Relaxed structures: Mg3MoN4

In Mg3MoN4, every Mo atom was replaced by Cr or W. Each began in the structure of Mg3MoN4, and the atoms and the lattice relaxed within its symmetry.

Mg3MoN4 (C2/m), relaxed in HSE06 (VASP):
{"group": "C2/m", "cell": {"a": 9.126, "b": 7.102, "c": 5.999, "beta": 90.65}, "sites": [["Mg", "4i", 0.1131, 0, 0.323], ["Mg", "8j", 0.1165, 0.2692, 0.8313], ["Mo", "4i", 0.1712, 0.5, 0.3295], ["N", "4i", 0.1244, 0, 0.684], ["N", "4i", 0.1459, 0.5, 0.6313], ["N", "8j", 0.1232, 0.2771, 0.1806]]}

Mg3MoN4 (C2/m), relaxed in PBEsol (VASP):
{"group": "C2/m", "cell": {"a": 8.961, "b": 7.127, "c": 6.043, "beta": 90.26}, "sites": [["Mg", "4i", 0.1146, 0, 0.3242], ["Mg", "8j", 0.1193, 0.2663, 0.8323], ["Mo", "4i", 0.1644, 0.5, 0.3314], ["N", "4i", 0.126, 0, 0.6798], ["N", "4i", 0.1387, 0.5, 0.635], ["N", "8j", 0.124, 0.2742, 0.18]]}

Mg3MoN4 (C2/m), relaxed in r2SCAN (VASP):
{"group": "C2/m", "cell": {"a": 9.032, "b": 7.115, "c": 6.034, "beta": 90.38}, "sites": [["Mg", "4i", 0.114, 0, 0.3242], ["Mg", "8j", 0.1182, 0.267, 0.8322], ["Mo", "4i", 0.1667, 0.5, 0.3309], ["N", "4i", 0.1251, 0, 0.681], ["N", "4i", 0.1417, 0.5, 0.6349], ["N", "8j", 0.1235, 0.2746, 0.1797]]}

Mg3CrN4 (C2/m), relaxed in PBEsol (VASP):
{"group": "C2/m", "cell": {"a": 9.162, "b": 6.985, "c": 5.774, "beta": 91.96}, "sites": [["Cr", "4i", 0.1858, 0.5, 0.3191], ["Mg", "4i", 0.1126, 0, 0.3237], ["Mg", "8j", 0.1138, 0.2757, 0.8215], ["N", "4i", 0.1197, 0, 0.6942], ["N", "4i", 0.157, 0.5, 0.6073], ["N", "8j", 0.127, 0.2884, 0.1835]]}

Mg3CrN4 (C2/m), relaxed in r2SCAN (VASP):
{"group": "C2/m", "cell": {"a": 9.18, "b": 6.981, "c": 5.784, "beta": 91.85}, "sites": [["Cr", "4i", 0.1851, 0.5, 0.3199], ["Mg", "4i", 0.1127, 0, 0.3253], ["Mg", "8j", 0.1138, 0.2749, 0.822], ["N", "4i", 0.1196, 0, 0.6939], ["N", "4i", 0.1573, 0.5, 0.6098], ["N", "8j", 0.1263, 0.2876, 0.1832]]}

Mg3WN4 (C2/m), relaxed in PBEsol (VASP):
{"group": "C2/m", "cell": {"a": 8.817, "b": 7.132, "c": 6.108, "beta": 90.2}, "sites": [["Mg", "4i", 0.1152, 0, 0.6746], ["Mg", "8j", 0.1218, 0.2631, 0.1657], ["N", "4i", 0.1295, 0.5, 0.3599], ["N", "4i", 0.1303, 0, 0.3259], ["N", "8j", 0.1236, 0.2715, 0.821], ["W", "4i", 0.1551, 0.5, 0.6668]]}

Mg3WN4 (C2/m), relaxed in r2SCAN (VASP):
{"group": "C2/m", "cell": {"a": 8.895, "b": 7.128, "c": 6.088, "beta": 90.01}, "sites": [["Mg", "4i", 0.1146, 0, 0.6754], ["Mg", "8j", 0.1205, 0.2646, 0.1661], ["N", "4i", 0.1286, 0, 0.3236], ["N", "4i", 0.134, 0.5, 0.3609], ["N", "8j", 0.1234, 0.2723, 0.821], ["W", "4i", 0.1592, 0.5, 0.6674]]}
